Relaxed structures: CsCuBr3

One point defect at a time was put into CsCuBr3: Cu vacancy (4-fold site); Br vacancy (site 1 of 2); Br vacancy (site 2 of 2). The perfect cell has 30 atoms. Its lattice was held, and the atoms relaxed.

A neutral Cu vacancy (4-fold site) in CsCuBr3 (I4/mmm), 30-atom cell, spin-polarized, relaxed in r2SCAN:
{"group": "I4/mmm", "cell": {"a": 7.45, "c": 33.485}, "sites": [["Br", "4e", 0, 0, 0.0807], ["Br", "4e", 0, 0, 0.2657], ["Br", "4e", 0, 0, 0.4036], ["Br", "8h", 0.2317, 0.2317, 0], ["Br", "16m", 0.2284, 0.2284, 0.1674], ["Cs", "4d", 0, 0.5, 0.25], ["Cs", "8g", 0, 0.5, 0.0812], ["Cu", "2a", 0, 0, 0], ["Cu", "4e", 0, 0, 0.161], ["Cu", "4e", 0, 0, 0.3347]]}

A neutral Cu vacancy (4-fold site) in CsCuBr3 (I4/mmm), 30-atom cell, spin-polarized, relaxed in PBEsol:
{"group": "I4/mmm", "cell": {"a": 7.302, "c": 32.813}, "sites": [["Br", "4e", 0, 0, 0.0818], ["Br", "4e", 0, 0, 0.2639], ["Br", "4e", 0, 0, 0.4046], ["Br", "8h", 0.2336, 0.2336, 0], ["Br", "16m", 0.2322, 0.2322, 0.1676], ["Cs", "4d", 0, 0.5, 0.25], ["Cs", "8g", 0, 0.5, 0.0822], ["Cu", "2a", 0, 0, 0], ["Cu", "4e", 0, 0, 0.1608], ["Cu", "4e", 0, 0, 0.3343]]}

A neutral Br vacancy (site 1 of 2) in CsCuBr3 (I4/mmm), 30-atom cell, spin-polarized, relaxed in r2SCAN:
29
Lattice="0 7.4503 0 7.4503 0 0 -3.7252 3.7252 -16.7424" pbc="T T T"
Br -1.811 5.64 -16.573
Br 1.811 5.64 -16.573
Br -1.811 9.261 -16.573
Br 1.811 9.261 -16.573
Cu 0 7.45 -16.425
Cs 0 3.725 -13.945
Cs 3.725 7.45 -13.945
Br 0 7.45 -13.557
Br -2.035 5.416 -11.244
Br 2.035 5.416 -11.244
Cu 0 7.45 -11.224
Br -2.035 9.485 -11.244
Br 2.035 9.485 -11.244
Cu 3.725 3.725 -11.15
Br 0 7.45 -8.913
Cs 0 3.725 -8.379
Cs 3.725 7.45 -8.379
Br 3.725 3.725 -7.907
Br 1.694 1.694 -5.621
Br 5.757 1.694 -5.621
Cu 3.725 3.725 -5.574
Br 1.694 5.757 -5.621
Br 5.757 5.757 -5.621
Cu 0 7.45 -5.553
Br 3.725 3.725 -3.247
Cs 0 3.725 -2.732
Cs 3.725 7.45 -2.732
Br 0 7.45 -2.582
Cu 0 7.45 -0.234

A neutral Br vacancy (site 1 of 2) in CsCuBr3 (I4/mmm), 30-atom cell, spin-polarized, relaxed in PBEsol (doubtful):
29
Lattice="0 7.302 0 7.302 0 0 -3.651 3.651 -16.4063" pbc="T T T"
Br -1.796 5.507 -16.222
Br 1.796 5.507 -16.222
Br -1.796 9.098 -16.222
Br 1.796 9.098 -16.222
Cu 0 7.302 -16.103
Cs 0 3.651 -13.632
Cs 3.651 7.302 -13.632
Br 0 7.302 -13.325
Br -1.971 5.331 -11.007
Br 1.971 5.331 -11.007
Cu 0 7.302 -10.992
Br -1.971 9.273 -11.007
Br 1.971 9.273 -11.007
Cu 3.651 3.651 -10.891
Br 0 7.302 -8.688
Cs 0 3.651 -8.212
Cs 3.651 7.302 -8.212
Br 3.651 3.651 -7.79
Br 1.688 1.688 -5.529
Br 5.614 1.688 -5.529
Cu 3.651 3.651 -5.459
Br 1.688 5.614 -5.529
Br 5.614 5.614 -5.529
Cu 0 7.302 -5.418
Br 3.651 3.651 -3.129
Cs 0 3.651 -2.723
Cs 3.651 7.302 -2.723
Br 0 7.302 -2.605
Cu 0 7.302 -0.237

A neutral Br vacancy (site 2 of 2) in CsCuBr3 (I4/mmm), 30-atom cell, spin-polarized, relaxed in r2SCAN:
{"group": "Fmm2", "cell": {"a": 10.536, "b": 33.485, "c": 10.536}, "sites": [["Br", "4a", 0, 0, 0.2517], ["Br", "8c", 0, 0.0675, 0.9725], ["Br", "8c", 0, 0.0974, 0.5074], ["Br", "8c", 0, 0.1667, 0.2244], ["Br", "8c", 0, 0.167, 0.7707], ["Br", "8c", 0, 0.2354, 0.5014], ["Br", "8d", 0.2111, 0, 0.5289], ["Br", "16e", 0.226, 0.1668, 0.9968], ["Cs", "8b", 0.25, 0.25, 0.2495], ["Cs", "16e", 0.2392, 0.0849, 0.248], ["Cu", "4a", 0, 0, 0.0194], ["Cu", "4a", 0, 0, 0.4823], ["Cu", "8c", 0, 0.1665, 0.5156], ["Cu", "8c", 0, 0.1665, 0.9983]]}

A neutral Br vacancy (site 2 of 2) in CsCuBr3 (I4/mmm), 30-atom cell, spin-polarized, relaxed in PBEsol:
{"group": "Fmm2", "cell": {"a": 10.327, "b": 32.813, "c": 10.327}, "sites": [["Br", "4a", 0, 0, 0.2521], ["Br", "8c", 0, 0.0687, 0.974], ["Br", "8c", 0, 0.0958, 0.5051], ["Br", "8c", 0, 0.1666, 0.7701], ["Br", "8c", 0, 0.1669, 0.2301], ["Br", "8c", 0, 0.2366, 0.501], ["Br", "8d", 0.2155, 0, 0.5263], ["Br", "16e", 0.2297, 0.1668, 0.9994], ["Cs", "8b", 0.25, 0.25, 0.2504], ["Cs", "16e", 0.2401, 0.0851, 0.2477], ["Cu", "4a", 0, 0, 0.0171], ["Cu", "4a", 0, 0, 0.4853], ["Cu", "8c", 0, 0.1662, 0.5061], ["Cu", "8c", 0, 0.1665, 0.0002]]}
